Relaxed structures: Fe

In pure Fe, one Fe atom in 32 was replaced by Si, V or W. All runs used one cell of 32 atoms, in which the atoms and the lattice relaxed.

Si substituting for Fe in Fe (Im-3m), 1 in 32, spin-polarized, relaxed in r2SCAN:
{"group": "Fm-3m", "cell": {"a": 11.427}, "sites": [["Fe", "4b", 0, 0, 0.5], ["Fe", "8c", 0.25, 0.25, 0.25], ["Fe", "24d", 0, 0.25, 0.25], ["Fe", "24e", 0, 0, 0.2481], ["Fe", "32f", 0.1245, 0.1245, 0.3755], ["Fe", "32f", 0.125, 0.125, 0.125], ["Si", "4a", 0, 0, 0]]}

Si substituting for Fe in Fe (Im-3m), 1 in 32, spin-polarized, relaxed in PBEsol:
{"group": "Fm-3m", "cell": {"a": 11.149}, "sites": [["Fe", "4b", 0, 0, 0.5], ["Fe", "8c", 0.25, 0.25, 0.25], ["Fe", "24d", 0, 0.25, 0.25], ["Fe", "24e", 0, 0, 0.2482], ["Fe", "32f", 0.1247, 0.1247, 0.3753], ["Fe", "32f", 0.1257, 0.1257, 0.1257], ["Si", "4a", 0, 0, 0]]}

Si substituting for Fe in Fe (Im-3m), 1 in 32, spin-polarized, relaxed in r2SCAN+rVV10:
{"group": "Fm-3m", "cell": {"a": 11.387}, "sites": [["Fe", "4b", 0, 0, 0.5], ["Fe", "8c", 0.25, 0.25, 0.25], ["Fe", "24d", 0, 0.25, 0.25], ["Fe", "24e", 0, 0, 0.2481], ["Fe", "32f", 0.1245, 0.1245, 0.3755], ["Fe", "32f", 0.125, 0.125, 0.125], ["Si", "4a", 0, 0, 0]]}

V substituting for Fe in Fe (Im-3m), 1 in 32, spin-polarized, relaxed in r2SCAN (doubtful):
{"group": "Fm-3m", "cell": {"a": 11.462}, "sites": [["Fe", "4b", 0, 0, 0.5], ["Fe", "8c", 0.25, 0.25, 0.25], ["Fe", "24d", 0, 0.25, 0.25], ["Fe", "24e", 0, 0, 0.2516], ["Fe", "32f", 0.1248, 0.1248, 0.3752], ["Fe", "32f", 0.1256, 0.1256, 0.1256], ["V", "4a", 0, 0, 0]]}

V substituting for Fe in Fe (Im-3m), 1 in 32, spin-polarized, relaxed in PBEsol (doubtful):
{"group": "Fm-3m", "cell": {"a": 11.173}, "sites": [["Fe", "4b", 0, 0, 0.5], ["Fe", "8c", 0.25, 0.25, 0.25], ["Fe", "24d", 0, 0.25, 0.25], ["Fe", "24e", 0, 0, 0.2503], ["Fe", "32f", 0.1248, 0.1248, 0.3752], ["Fe", "32f", 0.1253, 0.1253, 0.1253], ["V", "4a", 0, 0, 0]]}

V substituting for Fe in Fe (Im-3m), 1 in 32, spin-polarized, relaxed in r2SCAN+rVV10 (doubtful):
{"group": "Fm-3m", "cell": {"a": 11.42}, "sites": [["Fe", "4b", 0, 0, 0.5], ["Fe", "8c", 0.25, 0.25, 0.25], ["Fe", "24d", 0, 0.25, 0.25], ["Fe", "24e", 0, 0, 0.2516], ["Fe", "32f", 0.1249, 0.1249, 0.3751], ["Fe", "32f", 0.1256, 0.1256, 0.1256], ["V", "4a", 0, 0, 0]]}

W substituting for Fe in Fe (Im-3m), 1 in 32, spin-polarized, relaxed in r2SCAN:
{"group": "Fm-3m", "cell": {"a": 11.465}, "sites": [["Fe", "4b", 0, 0, 0.5], ["Fe", "8c", 0.25, 0.25, 0.25], ["Fe", "24d", 0, 0.25, 0.25], ["Fe", "24e", 0, 0, 0.251], ["Fe", "32f", 0.1244, 0.1244, 0.3756], ["Fe", "32f", 0.1267, 0.1267, 0.1267], ["W", "4a", 0, 0, 0]]}

W substituting for Fe in Fe (Im-3m), 1 in 32, spin-polarized, relaxed in PBEsol:
{"group": "Fm-3m", "cell": {"a": 11.213}, "sites": [["Fe", "4b", 0, 0, 0.5], ["Fe", "8c", 0.25, 0.25, 0.25], ["Fe", "24d", 0, 0.25, 0.25], ["Fe", "24e", 0, 0, 0.2509], ["Fe", "32f", 0.1246, 0.1246, 0.3754], ["Fe", "32f", 0.1269, 0.1269, 0.1269], ["W", "4a", 0, 0, 0]]}

W substituting for Fe in Fe (Im-3m), 1 in 32, spin-polarized, relaxed in r2SCAN+rVV10:
{"group": "Fm-3m", "cell": {"a": 11.424}, "sites": [["Fe", "4b", 0, 0, 0.5], ["Fe", "8c", 0.25, 0.25, 0.25], ["Fe", "24d", 0, 0.25, 0.25], ["Fe", "24e", 0, 0, 0.2509], ["Fe", "32f", 0.1244, 0.1244, 0.3756], ["Fe", "32f", 0.1267, 0.1267, 0.1267], ["W", "4a", 0, 0, 0]]}
